Relaxed structures: Na2CaSnBr6

In Na2CaSnBr6, one Na atom in 6 (site 2 of 2) was replaced by Li, Mg or Hg. All runs used one cell of 30 atoms, in which the atoms and the lattice relaxed.

Na2CaSnBr6 (R3), relaxed in PBEsol+D3(BJ) (SIESTA):
{"group": "R3", "cell": {"a": 7.355, "c": 18.763}, "sites": [["Br", "9b", 0.0023, 0.6955, 0.9013], ["Br", "9b", 0.0443, 0.3633, 0.0678], ["Ca", "3a", 0, 0, 0.3003], ["Na", "3a", 0, 0, 0.0013], ["Na", "3a", 0, 0, 0.5055], ["Sn", "3a", 0, 0, 0.7976]]}

Li substituting for Na (site 2 of 2) in Na2CaSnBr6 (R3), 1 in 6, relaxed in r2SCAN (VASP):
30
Lattice="-3.6795 -6.3731 0 3.6795 -6.3731 0 0 0 19.9725" pbc="T T T"
Br -1.1 -10.458 1.336
Br 2.248 -8.47 1.336
Br -1.148 -6.564 1.336
Sn 0 -4.249 2.788
Na 0 -8.497 3.345
Br 1.174 -6.233 4.74
Br -2.306 -4.273 4.74
Br 1.132 -2.24 4.74
Ca 0 0 6.176
Na 0 -4.249 6.665
Br -1.486 -6.288 8.104
Br 2.509 -4.516 8.104
Br -1.023 -1.942 8.104
Sn 0 -8.497 9.437
Li 0 0 9.93
Br 1.098 -10.586 11.306
Br -2.358 -8.404 11.306
Br 1.26 -6.502 11.306
Ca 0 -4.249 12.667
Na 0 -8.497 13.217
Br -1.084 -6.197 14.585
Br 2.229 -4.213 14.585
Br -1.145 -2.336 14.585
Sn 0 0 16.007
Na 0 -4.249 16.613
Br 1.111 -10.733 17.969
Br -2.491 -8.342 17.969
Br 1.381 -6.418 17.969
Ca 0 -8.497 19.42
Na 0 0 19.892

Li substituting for Na (site 2 of 2) in Na2CaSnBr6 (R3), 1 in 6, relaxed in PBEsol (VASP):
30
Lattice="-3.6678 -6.3529 0 3.6678 -6.3529 0 0 0 19.7315" pbc="T T T"
Br -1.12 -10.391 1.309
Br 2.224 -8.48 1.309
Br -1.103 -6.54 1.309
Sn 0 -4.235 2.761
Na 0 -8.47 3.328
Br 1.183 -6.186 4.685
Br -2.281 -4.284 4.685
Br 1.098 -2.235 4.685
Ca 0 0 6.1
Na 0 -4.235 6.644
Br -1.505 -6.293 8.02
Br 2.535 -4.51 8.02
Br -1.029 -1.903 8.02
Sn 0 -8.47 9.342
Li 0 0 9.793
Br 1.091 -10.547 11.164
Br -2.344 -8.377 11.164
Br 1.253 -6.488 11.164
Ca 0 -4.235 12.477
Na 0 -8.47 13.107
Br -1.107 -6.138 14.382
Br 2.201 -4.242 14.382
Br -1.095 -2.325 14.382
Sn 0 0 15.807
Na 0 -4.235 16.416
Br 1.076 -10.7 17.737
Br -2.469 -8.288 17.737
Br 1.392 -6.424 17.737
Ca 0 -8.47 19.17
Na 0 0 19.695

Li substituting for Na (site 2 of 2) in Na2CaSnBr6 (R3), 1 in 6, relaxed in PBEsol+D3(BJ) (SIESTA):
30
Lattice="-3.6349 -6.2958 0 3.6349 -6.2958 0 0 0 18.8141" pbc="T T T"
Br -1.01 -10.333 1.28
Br 2.184 -8.299 1.28
Br -1.174 -6.551 1.28
Sn 0 -4.197 2.536
Na 0 -8.394 3.211
Br 1.122 -6.154 4.491
Br -2.256 -4.191 4.491
Br 1.134 -2.247 4.491
Ca 0 0 5.78
Na 0 -4.197 6.318
Br -1.509 -6.112 7.715
Br 2.413 -4.547 7.715
Br -0.903 -1.933 7.715
Sn 0 -8.394 8.811
Li 0 0 9.389
Br 0.979 -10.47 10.694
Br -2.287 -8.204 10.694
Br 1.308 -6.509 10.694
Ca 0 -4.197 11.751
Na 0 -8.394 12.529
Br -1 -6.079 13.715
Br 2.13 -4.122 13.715
Br -1.13 -2.39 13.715
Sn 0 0 14.925
Na 0 -4.197 15.694
Br 1.093 -10.635 16.898
Br -2.487 -8.221 16.898
Br 1.394 -6.328 16.898
Ca 0 -8.394 18.206
Na 0 0 18.749

Mg substituting for Na (site 2 of 2) in Na2CaSnBr6 (R3), 1 in 6, spin-polarized, relaxed in r2SCAN (VASP):
30
Lattice="-3.7087 -6.4236 0 3.7087 -6.4236 0 0 0 19.736" pbc="T T T"
Br -1.122 -10.513 1.328
Br 2.248 -8.563 1.328
Br -1.126 -6.619 1.328
Sn 0 -4.282 2.702
Na 0 -8.565 3.354
Br 1.185 -6.28 4.713
Br -2.323 -4.31 4.713
Br 1.138 -2.257 4.713
Ca 0 0 6.095
Na 0 -4.282 6.566
Sn 0 -8.565 8.225
Br -1.636 -6.092 8.158
Br 2.386 -4.794 8.158
Br -0.749 -1.96 8.158
Mg 0 0 10.086
Br 1.113 -10.812 11.262
Br -2.503 -8.405 11.262
Br 1.39 -6.477 11.262
Ca 0 -4.282 12.588
Na 0 -8.565 12.861
Br -1.027 -6.297 14.471
Br 2.259 -4.165 14.471
Br -1.231 -2.385 14.471
Sn 0 0 15.746
Na 0 -4.282 16.446
Br 1.11 -10.847 17.772
Br -2.532 -8.385 17.772
Br 1.422 -6.462 17.772
Ca 0 -8.565 19.124
Na 0 0 19.694

Mg substituting for Na (site 2 of 2) in Na2CaSnBr6 (R3), 1 in 6, spin-polarized, relaxed in PBEsol (VASP):
30
Lattice="-3.6946 -6.3993 0 3.6946 -6.3993 0 0 0 19.4912" pbc="T T T"
Br -1.139 -10.445 1.299
Br 2.225 -8.562 1.299
Br -1.087 -6.59 1.299
Sn 0 -4.266 2.689
Na 0 -8.532 3.326
Br 1.189 -6.236 4.662
Br -2.3 -4.311 4.662
Br 1.111 -2.252 4.662
Ca 0 0 6.019
Na 0 -4.266 6.514
Br -1.638 -6.107 8.067
Br 2.414 -4.765 8.067
Br -0.775 -1.927 8.067
Sn 0 -8.532 8.193
Mg 0 0 9.962
Br 1.12 -10.746 11.096
Br -2.477 -8.396 11.096
Br 1.357 -6.455 11.096
Ca 0 -4.266 12.416
Na 0 -8.532 12.722
Br -1.04 -6.248 14.274
Br 2.236 -4.176 14.274
Br -1.196 -2.375 14.274
Sn 0 0 15.547
Na 0 -4.266 16.269
Br 1.069 -10.805 17.533
Br -2.503 -8.322 17.533
Br 1.434 -6.47 17.533
Ca 0 -8.532 18.88
Na 0 0 19.471

Mg substituting for Na (site 2 of 2) in Na2CaSnBr6 (R3), 1 in 6, spin-polarized, relaxed in PBEsol+D3(BJ) (SIESTA):
30
Lattice="-3.6752 -6.3656 0 3.6752 -6.3656 0 0 0 18.4267" pbc="T T T"
Na 0 0 0.053
Br -1.054 -10.377 1.204
Br 2.163 -8.456 1.204
Br -1.109 -6.63 1.204
Sn 0 -4.244 2.415
Na 0 -8.487 3.17
Br 1.147 -6.211 4.39
Br -2.278 -4.254 4.39
Br 1.13 -2.266 4.39
Ca 0 0 5.633
Na 0 -4.244 6.153
Sn 0 -8.487 7.634
Br -1.619 -6.029 7.651
Br 2.356 -4.753 7.651
Br -0.737 -1.949 7.651
Mg 0 0 9.472
Br 1.067 -10.626 10.534
Br -2.385 -8.342 10.534
Br 1.318 -6.495 10.534
Ca 0 -4.244 11.713
Na 0 -8.487 12.1
Br -0.888 -6.247 13.587
Br 2.179 -4.011 13.587
Br -1.291 -2.473 13.587
Sn 0 0 14.517
Na 0 -4.244 15.508
Br 1.078 -10.839 16.565
Br -2.575 -8.245 16.565
Br 1.497 -6.378 16.565
Ca 0 -8.487 17.672

Hg substituting for Na (site 2 of 2) in Na2CaSnBr6 (R3), 1 in 6, spin-polarized, relaxed in r2SCAN (VASP):
30
Lattice="-3.7244 -6.4508 0 3.7244 -6.4508 0 0 0 20.1471" pbc="T T T"
Na 0 0 0.004
Br -1.108 -10.561 1.33
Br 2.252 -8.581 1.33
Br -1.143 -6.661 1.33
Sn 0 -4.301 2.748
Na 0 -8.601 3.373
Br 1.22 -6.269 4.668
Br -2.314 -4.373 4.668
Br 1.095 -2.26 4.668
Ca 0 0 6.132
Na 0 -4.301 6.613
Br -1.13 -10.879 7.929
Br 2.538 -8.441 7.929
Br -1.408 -6.483 7.929
Sn 0 -8.601 9.394
Hg 0 0 10.293
Br 1.306 -10.45 11.451
Br -2.255 -8.808 11.451
Br 0.949 -6.545 11.451
Ca 0 -4.301 12.983
Na 0 -8.601 13.437
Br -1.117 -6.278 14.824
Br 2.271 -4.279 14.824
Br -1.154 -2.344 14.824
Sn 0 0 16.264
Na 0 -4.301 16.847
Br 1.117 -10.875 18.18
Br -2.528 -8.432 18.18
Br 1.41 -6.497 18.18
Ca 0 -8.601 19.602

Hg substituting for Na (site 2 of 2) in Na2CaSnBr6 (R3), 1 in 6, spin-polarized, relaxed in PBEsol (VASP):
30
Lattice="-3.7109 -6.4275 0 3.7109 -6.4275 0 0 0 19.8635" pbc="T T T"
Na 0 0 0.036
Br -1.127 -10.492 1.303
Br 2.228 -8.586 1.303
Br -1.101 -6.633 1.303
Sn 0 -4.285 2.713
Na 0 -8.57 3.356
Br 1.23 -6.222 4.607
Br -2.292 -4.381 4.607
Br 1.063 -2.252 4.607
Ca 0 0 6.048
Na 0 -4.285 6.568
Br -1.094 -10.849 7.833
Br 2.521 -8.378 7.833
Br -1.427 -6.483 7.833
Sn 0 -8.57 9.317
Hg 0 0 10.063
Br 1.274 -10.434 11.284
Br -2.251 -8.741 11.284
Br 0.977 -6.535 11.284
Ca 0 -4.285 12.762
Na 0 -8.57 13.293
Br -1.127 -6.22 14.597
Br 2.239 -4.293 14.597
Br -1.112 -2.342 14.597
Sn 0 0 16.014
Na 0 -4.285 16.637
Br 1.078 -10.836 17.91
Br -2.502 -8.371 17.91
Br 1.424 -6.503 17.91
Ca 0 -8.57 19.312

Hg substituting for Na (site 2 of 2) in Na2CaSnBr6 (R3), 1 in 6, spin-polarized, relaxed in PBEsol+D3(BJ) (SIESTA):
30
Lattice="-3.6907 -6.3925 0 3.6907 -6.3925 0 0 0 18.7299" pbc="T T T"
Na 0 0 0.063
Br -1.001 -10.445 1.268
Br 2.165 -8.429 1.268
Br -1.164 -6.696 1.268
Sn 0 -4.262 2.388
Na 0 -8.523 3.276
Br 1.181 -6.175 4.33
Br -2.247 -4.327 4.33
Br 1.067 -2.283 4.33
Ca 0 0 5.606
Na 0 -4.262 6.197
Br -1.411 -6.389 7.386
Br 2.548 -4.42 7.386
Br -1.137 -1.976 7.386
Sn 0 -8.523 8.77
Hg 0 0 9.395
Br 1.174 -10.467 10.697
Br -2.271 -8.568 10.697
Br 1.097 -6.534 10.697
Ca 0 -4.262 11.969
Na 0 -8.523 12.542
Br -0.982 -6.219 13.828
Br 2.186 -4.133 13.828
Br -1.205 -2.433 13.828
Sn 0 0 14.937
Na 0 -4.262 15.789
Br 1.099 -10.842 16.893
Br -2.557 -8.316 16.893
Br 1.458 -6.412 16.893
Ca 0 -8.523 18.099
